Computed properties of Bi3TeS2 (P-3m1)

The starting structure is a calculated one, made by putting other elements into a structure from the Materials Project or the Crystallography Open Database and relaxing it with the learned potential PET-OMat.

r2SCAN+D3(BJ): meta-GGA DFT (VASP), gave the structure
M11: hybrid DFT (VASP), at the r2SCAN+D3(BJ) geometry

Computing times, on virtual CPUs of a shared AMD EPYC server
Method | k-points | One run
r2SCAN+D3(BJ) (VASP) | 9×9×2 | not given
r2SCAN+D3(BJ) (GPAW) | 9×9×2 | 6.1 min on 8 CPUs
mTASK (VASP) | 9×9×2 | not given
M11 (VASP) | 5×5×1 | not given
HSE06+D3(BJ) (VASP) | 8×8×2 | not given
One run is the wall time to compute the 12-atom cell from scratch, at fixed geometry with those k-points, plus any analysis of its bands, orbitals and charges, which differs between methods. HSE06+D3(BJ) (VASP) takes its exact exchange from every second k-point along each axis.

Spin-orbit coupling is left out of the properties listed below, though the crystal holds Bi and Te. The formation energy's elemental references include the S8 molecule. M11 is a long-range-corrected hybrid meta-GGA of the Minnesota family, which was fitted to molecules and leaves out a solid's screening. M11 typically makes a semiconductor's gap 4.2 eV too wide.

The crystal is trigonal (P-3m1). Its primitive cell in POSCAR format:
Bi3TeS2
1.0
4.1924 0 0
-2.0962 3.6307 0
0 0 23.642
S Te Bi
4 2 6
Direct
0.3333 0.6667 0.0562
0.6667 0.3333 0.9438
0.3333 0.6667 0.8124
0.6667 0.3333 0.1876
0 0 0.3378
0 0 0.6622
0 0 0.1116
0 0 0.8884
0.3333 0.6667 0.2608
0.6667 0.3333 0.7392
0.3333 0.6667 0.5372
0.6667 0.3333 0.4628

Method | Band gap (eV) | Formation energy (eV/atom) | Volume per atom (Å³)
r2SCAN+D3(BJ) | 0.00 | −0.322 | 29.99
M11 | 2.93 | n/a | n/a

It has no band gap in r2SCAN+D3(BJ). It has none in HSE06+D3(BJ) either.